Relaxed structures: HfTiS4

In HfTiS4, every Ti atom was replaced by V, Zr or Sn. Each began in the structure of HfTiS4, and the atoms and the lattice relaxed within its symmetry.

HfTiS4 (Pc), relaxed in PBE (VASP):
{"group": "Pc", "cell": {"a": 6.033, "b": 6.188, "c": 6.29, "beta": 99.68}, "sites": [["Hf", "2a", 0.2899, 0.1879, 0.7074], ["S", "2a", 0.0655, 0.1037, 0.3327], ["S", "2a", 0.4362, 0.4879, 0.9906], ["S", "2a", 0.5763, 0.0176, 0.0168], ["S", "2a", 0.9184, 0.4097, 0.6592], ["Ti", "2a", 0.7136, 0.3144, 0.2934]]}

HfVS4 (Pc), spin-polarized, relaxed in PBE (VASP):
{"group": "Pc", "cell": {"a": 6.013, "b": 6.086, "c": 6.29, "beta": 100.1}, "sites": [["Hf", "2a", 0.2905, 0.1876, 0.7112], ["S", "2a", 0.0561, 0.0942, 0.3429], ["S", "2a", 0.445, 0.4932, 0.9891], ["S", "2a", 0.5743, 0.0172, 0.0238], ["S", "2a", 0.917, 0.4274, 0.6397], ["V", "2a", 0.7172, 0.3161, 0.2933]]}

HfZrS4 (Pc), relaxed in PBE (VASP):
{"group": "Pc", "cell": {"a": 6.154, "b": 6.371, "c": 6.399, "beta": 99.81}, "sites": [["Hf", "2a", 0.2885, 0.19, 0.7019], ["S", "2a", 0.0783, 0.1035, 0.3283], ["S", "2a", 0.4259, 0.4843, 0.9901], ["S", "2a", 0.5698, 0.0163, 0.0093], ["S", "2a", 0.9254, 0.3935, 0.6748], ["Zr", "2a", 0.7121, 0.3107, 0.2957]]}

HfSnS4 (Pc), relaxed in PBE (VASP):
{"group": "Pc", "cell": {"a": 6.179, "b": 6.525, "c": 6.411, "beta": 98.44}, "sites": [["Hf", "2a", 0.2845, 0.1931, 0.6936], ["S", "2a", 0.098, 0.1334, 0.3098], ["S", "2a", 0.4304, 0.4512, 0.0061], ["S", "2a", 0.5466, 0.0116, 0.4668], ["S", "2a", 0.9129, 0.3511, 0.7053], ["Sn", "2a", 0.7277, 0.3195, 0.3184]]}

HfZrS4 (Pc), held on the lattice of HfTiS4, relaxed in PBE (VASP):
{"group": "Pc", "cell": {"a": 6.033, "b": 6.188, "c": 6.291, "beta": 99.68}, "sites": [["Hf", "2a", 0.2915, 0.1881, 0.6977], ["S", "2a", 0.0831, 0.1175, 0.3134], ["S", "2a", 0.4156, 0.4794, 0.995], ["S", "2a", 0.58, 0.0207, 0.0043], ["S", "2a", 0.9205, 0.3797, 0.6894], ["Zr", "2a", 0.7093, 0.313, 0.3001]]}
